Computed properties of Ni2Co5Cu (Cmmm)

Ni2Co5Cu was derived from PtCu3 (I4/mmm) by replacing 83.3% of the Cu by Co in an ordered pattern, then replacing Pt by Ni.

How was it computed?
Structure relaxed by PBEsol in the program VASP. Also run on that structure: the hybrid HSE06 (our DFT code).

Computing times, on virtual CPUs of a shared AMD EPYC server
Method | k-points | One run
PBEsol (VASP) | 9×9×8 | not given
r2SCAN (our DFT code) | 9×9×8 | 80 s on 2 CPUs
MS-B86bl (VASP) | 9×9×8 | not given
HSE06 (our DFT code) | 7×7×7 | 70 s on 12 CPUs
PBEsol+DMFT (w2dynamics) | 8×8×8 | not given
One run is the wall time to compute the 8-atom cell from scratch, at fixed geometry with those k-points, plus any analysis of its bands, orbitals and charges, which differs between methods. DMFT's k-points and times are for primitive cells, which can have fewer atoms, and one run covers its bands and all the iterations of its loop.

The anisotropy is the energy with the spins across an axis, as a mean over such directions, less that with them along it. Here that axis is the orthorhombic axis of 7.03 Å. It is the spin-orbit part alone, with no dipolar or shape energy, for a perfectly ordered crystal at 0 K, from the magnetic force theorem on a finer k-mesh than the one listed (in the first method, 16×16×13). In tests on 17 metals, PBEsol gave the measured sign for 16, but came within a factor of two for only 10. HSE06 tends to make a metal's bands too wide and its moments too large, so a GGA is often nearer to measurement. Bulk Ni2Co5Cu was computed with parallel spins. At its relaxed geometry under PBEsol, the lower of two antiparallel starts ends about 50 meV per magnetic atom higher, and no other order was tried.

Where are the atoms?
The crystal is orthorhombic (Cmmm). Its primitive cell in extended XYZ format, in Å:
8
Lattice="1.727 1.727 -3.514 1.727 1.727 3.514 3.4569 -3.4569 0" pbc="T T T"
Co 1.727 1.727 0
Co 3.468 -1.741 1.757
Co 1.716 0.011 -1.757
Co 1.716 0.011 1.757
Co 3.468 -1.741 -1.757
Cu 1.728 -1.728 0
Ni 0 0 0
Ni 3.456 -0.001 0

What is known of its stability?
At 0 K, PBEsol in our DFT code finds no imaginary vibration at the zone centre. In PBEsol it is unstable against its elements.

What does the calculation predict?
Method | Formation energy (eV/atom) | Spin moment per atom (μB) | Volume per atom (Å³) | Magnetocrystalline anisotropy (positive for an easy axis), in meV/atom
PBEsol | 0.059 | 1.16 | 10.49 | 0.041
HSE06 | n/a | 1.35 | n/a | n/a

It has no band gap in PBEsol, and the states at the Fermi level are mainly Co d. It has none in HSE06 either. r2SCAN in our DFT code disagrees on the magnetocrystalline anisotropy (positive for an easy axis), giving −0.041 meV/atom. Dynamical mean-field theory (PBEsol+DMFT in w2dynamics; U = 7.3 eV and J = 0.88 eV on Co d; U = 8.5 eV and J = 0.93 eV on Ni d) describes the paramagnet at 600 K. Such results depend on U and J. The paramagnet is a Fermi liquid. It has a mass enhancement of 2.4 and unscreened d moments of up to 0.9 μB.